Relaxed structures: WMoSSe3

Biaxial strain was applied to WMoSSe3 in the (010) plane. Positive strain is tensile. Indices refer to the conventional cell of the ordered crystal (Pmn21). On the hexagonal axes of the simpler crystal in which S and Se aren't told apart, (010) is of the type {0001}. The atoms and the rest of the lattice relaxed, so that the only stress is the imposed one.

WMoSSe3 (Pmn21), relaxed in PBE+D3(BJ) (GPAW):
{"group": "Pmn2_1", "cell": {"a": 3.245, "b": 12.622, "c": 5.615}, "sites": [["Mo", "2a", 0, 0.9998, 0.3334], ["S", "2a", 0, 0.12, 0.6663], ["Se", "2a", 0, 0.3655, 0.3342], ["Se", "2a", 0, 0.6347, 0.3322], ["Se", "2a", 0, 0.8651, 0.6673], ["W", "2a", 0, 0.5003, 0.6666]]}

WMoSSe3 (Pmn21), -1% biaxial strain in the (010) plane, relaxed in PBE+D3(BJ) (GPAW):
{"group": "Pmn2_1", "cell": {"a": 3.212, "b": 12.672, "c": 5.558}, "sites": [["Mo", "2a", 0, 0.9999, 0.3334], ["S", "2a", 0, 0.1204, 0.6663], ["Se", "2a", 0, 0.3651, 0.3342], ["Se", "2a", 0, 0.6352, 0.3322], ["Se", "2a", 0, 0.8647, 0.6672], ["W", "2a", 0, 0.5003, 0.6666]]}

WMoSSe3 (Pmn21), -0.5% biaxial strain in the (010) plane, relaxed in PBE+D3(BJ) (GPAW):
{"group": "Pmn2_1", "cell": {"a": 3.228, "b": 12.647, "c": 5.586}, "sites": [["Mo", "2a", 0, 0.9999, 0.3334], ["S", "2a", 0, 0.1202, 0.6663], ["Se", "2a", 0, 0.3653, 0.3342], ["Se", "2a", 0, 0.6349, 0.3322], ["Se", "2a", 0, 0.8649, 0.6673], ["W", "2a", 0, 0.5003, 0.6666]]}

WMoSSe3 (Pmn21), +0.5% biaxial strain in the (010) plane, relaxed in PBE+D3(BJ) (GPAW):
{"group": "Pmn2_1", "cell": {"a": 3.261, "b": 12.598, "c": 5.643}, "sites": [["Mo", "2a", 0, 0.9998, 0.3334], ["S", "2a", 0, 0.1198, 0.6662], ["Se", "2a", 0, 0.3658, 0.3342], ["Se", "2a", 0, 0.6344, 0.3322], ["Se", "2a", 0, 0.8652, 0.6673], ["W", "2a", 0, 0.5003, 0.6666]]}

WMoSSe3 (Pmn21), +1% biaxial strain in the (010) plane, relaxed in PBE+D3(BJ) (GPAW):
{"group": "Pmn2_1", "cell": {"a": 3.277, "b": 12.575, "c": 5.671}, "sites": [["Mo", "2a", 0, 0.9998, 0.3334], ["S", "2a", 0, 0.1196, 0.6662], ["Se", "2a", 0, 0.366, 0.3342], ["Se", "2a", 0, 0.6342, 0.3322], ["Se", "2a", 0, 0.8654, 0.6674], ["W", "2a", 0, 0.5003, 0.6666]]}

WMoSSe3 (Pmn21), +1% biaxial strain in the (010) plane, other dimensions held, relaxed in PBE+D3(BJ) (GPAW):
{"group": "Pmn2_1", "cell": {"a": 3.277, "b": 12.622, "c": 5.671}, "sites": [["Mo", "2a", 0, 0.9999, 0.3334], ["S", "2a", 0, 0.1192, 0.6663], ["Se", "2a", 0, 0.3665, 0.3342], ["Se", "2a", 0, 0.6337, 0.3322], ["Se", "2a", 0, 0.8658, 0.6673], ["W", "2a", 0, 0.5003, 0.6666]]}
